Relaxed structures: KCoO2

In KCoO2, one Co atom in 8 was replaced by Mn, Sn or Pb. All runs used one cell of 32 atoms, in which the atoms and the lattice relaxed.

Mn substituting for Co in KCoO2 (Cmme), 1 in 8, spin-polarized, relaxed in LDA:
{"group": "Fmm2", "cell": {"a": 10.442, "b": 10.465, "c": 15.435}, "sites": [["Co", "4a", 0, 0, 0.2944], ["Co", "8b", 0.25, 0.25, 0.2978], ["Co", "8c", 0, 0.2495, 0.2056], ["Co", "8d", 0.2489, 0, 0.2054], ["K", "4a", 0, 0, 0.0738], ["K", "4a", 0, 0, 0.5733], ["K", "8b", 0.25, 0.25, 0.0799], ["K", "8c", 0, 0.2497, 0.4215], ["K", "8d", 0.25, 0, 0.4208], ["Mn", "4a", 0, 0, 0.7861], ["O", "4a", 0, 0, 0.4061], ["O", "4a", 0, 0, 0.8967], ["O", "8b", 0.25, 0.25, 0.4102], ["O", "8c", 0, 0.2494, 0.5938], ["O", "8d", 0.2492, 0, 0.0935], ["O", "16e", 0.1235, 0.1233, 0.7528], ["O", "16e", 0.126, 0.1257, 0.2503]]}

Sn substituting for Co in KCoO2 (Cmme), 1 in 8, spin-polarized, relaxed in LDA:
{"group": "Fmm2", "cell": {"a": 10.536, "b": 10.55, "c": 15.695}, "sites": [["Co", "4a", 0, 0, 0.2961], ["Co", "8b", 0.25, 0.25, 0.2956], ["Co", "8c", 0, 0.2436, 0.2034], ["Co", "8d", 0.243, 0, 0.2031], ["K", "4a", 0, 0, 0.0775], ["K", "4a", 0, 0, 0.5768], ["K", "8b", 0.25, 0.25, 0.0797], ["K", "8c", 0, 0.2458, 0.4269], ["K", "8d", 0.2459, 0, 0.4266], ["O", "4a", 0, 0, 0.4065], ["O", "4a", 0, 0, 0.9146], ["O", "8b", 0.25, 0.25, 0.4061], ["O", "8c", 0, 0.2492, 0.0932], ["O", "8d", 0.2482, 0, 0.0929], ["O", "16e", 0.124, 0.124, 0.2511], ["O", "16e", 0.1286, 0.1279, 0.7439], ["Sn", "4a", 0, 0, 0.7931]]}

Pb substituting for Co in KCoO2 (Cmme), 1 in 8, spin-polarized, relaxed in LDA:
{"group": "Fmm2", "cell": {"a": 10.563, "b": 10.588, "c": 15.871}, "sites": [["Co", "4a", 0, 0, 0.7042], ["Co", "8b", 0.25, 0.25, 0.2082], ["Co", "8c", 0, 0.2442, 0.7978], ["Co", "8d", 0.2443, 0, 0.7976], ["K", "4a", 0, 0, 0.4175], ["K", "4a", 0, 0, 0.9128], ["K", "8b", 0.25, 0.25, 0.4202], ["K", "8c", 0, 0.2448, 0.5709], ["K", "8d", 0.2447, 0, 0.5705], ["O", "4a", 0, 0, 0.0674], ["O", "4a", 0, 0, 0.5946], ["O", "8b", 0.25, 0.25, 0.099], ["O", "8c", 0, 0.2488, 0.9065], ["O", "8d", 0.2497, 0, 0.9061], ["O", "16e", 0.1218, 0.1212, 0.75], ["O", "16e", 0.1356, 0.1378, 0.2631], ["Pb", "4a", 0, 0, 0.1975]]}
